Relaxed structures: In2PAs

Films of In2PAs with (11-20) faces were cut to different thicknesses. Each has the bulk's composition, and bare surfaces. Indices refer to the conventional cell of the ordered crystal (R3m). On the cubic axes of the simpler crystal in which P and As aren't told apart, (11-20) is of the type {110}. The in-plane lattice was held at the bulk's, and all atoms relaxed.

The (11-20) surface of In2PAs (R3m), 4.2 Å film, relaxed in r2SCAN (VASP):
8
Lattice="7.3593 0 0 -2.4503 6.935 0 0 0 15.1154" pbc="T T F"
As 1.051 4.46 6.168
P 5.948 0.996 6.334
In -1.057 3.328 7.232
In 1.423 6.819 7.243
In 2.648 3.352 7.872
In -2.282 6.795 7.883
P 4.723 4.464 8.781
As 2.277 0.993 8.948

The (11-20) surface of In2PAs (R3m), 6.3 Å film, relaxed in r2SCAN (VASP):
12
Lattice="7.3593 0 0 -2.4503 6.935 0 0 0 17.2309" pbc="T T F"
As 1.257 4.301 6.199
P 6.138 0.875 6.324
In 1.427 6.827 6.827
In -1.079 3.333 6.876
In 7.12 0.117 8.615
As 2.278 0.988 8.615
In 2.277 3.647 8.615
P 4.745 4.452 8.615
In -1.079 3.333 10.355
In 1.427 6.827 10.404
P 6.138 0.875 10.907
As 1.257 4.301 11.032

The (11-20) surface of In2PAs (R3m), 8.5 Å film, relaxed in r2SCAN (VASP):
16
Lattice="7.3593 0 0 -2.4503 6.935 0 0 0 19.3463" pbc="T T F"
As 1.244 4.311 6.136
P 6.135 0.876 6.333
In -1.016 3.306 7.001
In 1.467 6.783 6.951
In 2.378 3.574 8.422
In 7.202 0.059 8.507
As 2.335 0.947 8.701
P 4.795 4.416 8.668
As 1.11 4.414 10.646
P 6.02 0.949 10.679
In 5.977 3.527 10.84
In 3.604 0.106 10.924
In -2.241 6.774 12.345
In 2.692 3.315 12.395
P 4.91 4.344 13.013
As 2.469 0.843 13.21
